Relaxed structures: Co2CuAl2

In Co2CuAl2, one Co atom in 14 was replaced by Ga or Pt. All runs used one cell of 35 atoms, in which the atoms and the lattice relaxed.

Co2CuAl2 (R-3m), spin-polarized, relaxed in r2SCAN+rVV10:
{"group": "R-3m", "cell": {"a": 2.664, "c": 30.519}, "sites": [["Al", "6c", 0, 0, 0.2055], ["Co", "6c", 0, 0, 0.3984], ["Cu", "3a", 0, 0, 0]]}

Ga substituting for Co in Co2CuAl2 (R-3m), 1 in 14, spin-polarized, relaxed in r2SCAN:
{"group": "R3", "cell": {"a": 7.081, "c": 30.819}, "sites": [["Al", "3a", 0, 0, 0.0627], ["Al", "3a", 0, 0, 0.6524], ["Al", "9b", 0.0479, 0.2393, 0.3196], ["Al", "9b", 0.0489, 0.2389, 0.7295], ["Al", "9b", 0.1416, 0.7128, 0.6522], ["Al", "9b", 0.1429, 0.7143, 0.0632], ["Co", "3a", 0, 0, 0.4585], ["Co", "9b", 0.0439, 0.2323, 0.9228], ["Co", "9b", 0.0478, 0.2371, 0.1254], ["Co", "9b", 0.1442, 0.7103, 0.2563], ["Co", "9b", 0.146, 0.7173, 0.4584], ["Cu", "3a", 0, 0, 0.8569], ["Cu", "9b", 0.0451, 0.2373, 0.5238], ["Cu", "9b", 0.131, 0.7165, 0.856], ["Ga", "3a", 0, 0, 0.2484]]}

Ga substituting for Co in Co2CuAl2 (R-3m), 1 in 14, spin-polarized, relaxed in PBEsol:
{"group": "R3", "cell": {"a": 7.029, "c": 30.296}, "sites": [["Al", "3a", 0, 0, 0.2241], ["Al", "3a", 0, 0, 0.6344], ["Al", "9b", 0.0475, 0.2408, 0.8904], ["Al", "9b", 0.0493, 0.2392, 0.3015], ["Al", "9b", 0.1404, 0.7115, 0.2224], ["Al", "9b", 0.1429, 0.7145, 0.6355], ["Co", "3a", 0, 0, 0.0305], ["Co", "9b", 0.0406, 0.2302, 0.4942], ["Co", "9b", 0.0455, 0.2351, 0.6966], ["Co", "9b", 0.1483, 0.7187, 0.0295], ["Co", "9b", 0.1496, 0.7116, 0.8282], ["Cu", "3a", 0, 0, 0.4282], ["Cu", "9b", 0.045, 0.2372, 0.0953], ["Cu", "9b", 0.1288, 0.7157, 0.4274], ["Ga", "3a", 0, 0, 0.8196]]}

Ga substituting for Co in Co2CuAl2 (R-3m), 1 in 14, spin-polarized, relaxed in r2SCAN+rVV10:
{"group": "R3", "cell": {"a": 7.06, "c": 30.742}, "sites": [["Al", "3a", 0, 0, 0.2239], ["Al", "3a", 0, 0, 0.634], ["Al", "9b", 0.048, 0.2392, 0.891], ["Al", "9b", 0.0489, 0.2389, 0.3009], ["Al", "9b", 0.1416, 0.7128, 0.2236], ["Al", "9b", 0.1429, 0.7143, 0.6346], ["Co", "3a", 0, 0, 0.0301], ["Co", "9b", 0.0437, 0.2326, 0.4941], ["Co", "9b", 0.0476, 0.2367, 0.6969], ["Co", "9b", 0.1444, 0.71, 0.8275], ["Co", "9b", 0.1461, 0.7173, 0.03], ["Cu", "3a", 0, 0, 0.4284], ["Cu", "9b", 0.045, 0.2373, 0.0952], ["Cu", "9b", 0.1311, 0.7164, 0.4274], ["Ga", "3a", 0, 0, 0.8199]]}

Pt substituting for Co in Co2CuAl2 (R-3m), 1 in 14, spin-polarized, relaxed in r2SCAN:
{"group": "R3", "cell": {"a": 7.109, "c": 30.703}, "sites": [["Al", "3a", 0, 0, 0.3663], ["Al", "3a", 0, 0, 0.776], ["Al", "9b", 0.0465, 0.8091, 0.4432], ["Al", "9b", 0.0478, 0.8099, 0.0328], ["Al", "9b", 0.1384, 0.4231, 0.776], ["Al", "9b", 0.1432, 0.4284, 0.3656], ["Co", "3a", 0, 0, 0.9704], ["Co", "9b", 0.0426, 0.8125, 0.8396], ["Co", "9b", 0.0488, 0.8091, 0.6367], ["Co", "9b", 0.1451, 0.4357, 0.173], ["Co", "9b", 0.1452, 0.4304, 0.97], ["Cu", "3a", 0, 0, 0.5722], ["Cu", "9b", 0.0497, 0.8023, 0.239], ["Cu", "9b", 0.1416, 0.4292, 0.5719], ["Pt", "3a", 0, 0, 0.172]]}

Pt substituting for Co in Co2CuAl2 (R-3m), 1 in 14, spin-polarized, relaxed in PBEsol:
{"group": "R3", "cell": {"a": 7.051, "c": 30.218}, "sites": [["Al", "3a", 0, 0, 0.2236], ["Al", "3a", 0, 0, 0.6347], ["Al", "9b", 0.0487, 0.2446, 0.8899], ["Al", "9b", 0.0495, 0.2387, 0.3018], ["Al", "9b", 0.141, 0.7117, 0.2227], ["Al", "9b", 0.1435, 0.7145, 0.6347], ["Co", "3a", 0, 0, 0.03], ["Co", "9b", 0.04, 0.2278, 0.4939], ["Co", "9b", 0.0482, 0.2371, 0.6965], ["Co", "9b", 0.1447, 0.7186, 0.0295], ["Co", "9b", 0.1464, 0.7078, 0.8276], ["Cu", "3a", 0, 0, 0.4277], ["Cu", "9b", 0.0443, 0.2371, 0.0951], ["Cu", "9b", 0.1334, 0.7166, 0.4274], ["Pt", "3a", 0, 0, 0.8267]]}

Pt substituting for Co in Co2CuAl2 (R-3m), 1 in 14, spin-polarized, relaxed in r2SCAN+rVV10:
{"group": "R3", "cell": {"a": 7.084, "c": 30.626}, "sites": [["Al", "3a", 0, 0, 0.5098], ["Al", "3a", 0, 0, 0.9195], ["Al", "9b", 0.0483, 0.2383, 0.5868], ["Al", "9b", 0.0485, 0.2434, 0.1764], ["Al", "9b", 0.1424, 0.7131, 0.5092], ["Al", "9b", 0.1432, 0.7145, 0.9196], ["Co", "3a", 0, 0, 0.3155], ["Co", "9b", 0.0425, 0.2306, 0.7792], ["Co", "9b", 0.0482, 0.2365, 0.9825], ["Co", "9b", 0.1425, 0.7159, 0.3157], ["Co", "9b", 0.1458, 0.7091, 0.1127], ["Cu", "3a", 0, 0, 0.7134], ["Cu", "9b", 0.0455, 0.2375, 0.3805], ["Cu", "9b", 0.1355, 0.7163, 0.7134], ["Pt", "3a", 0, 0, 0.1135]]}
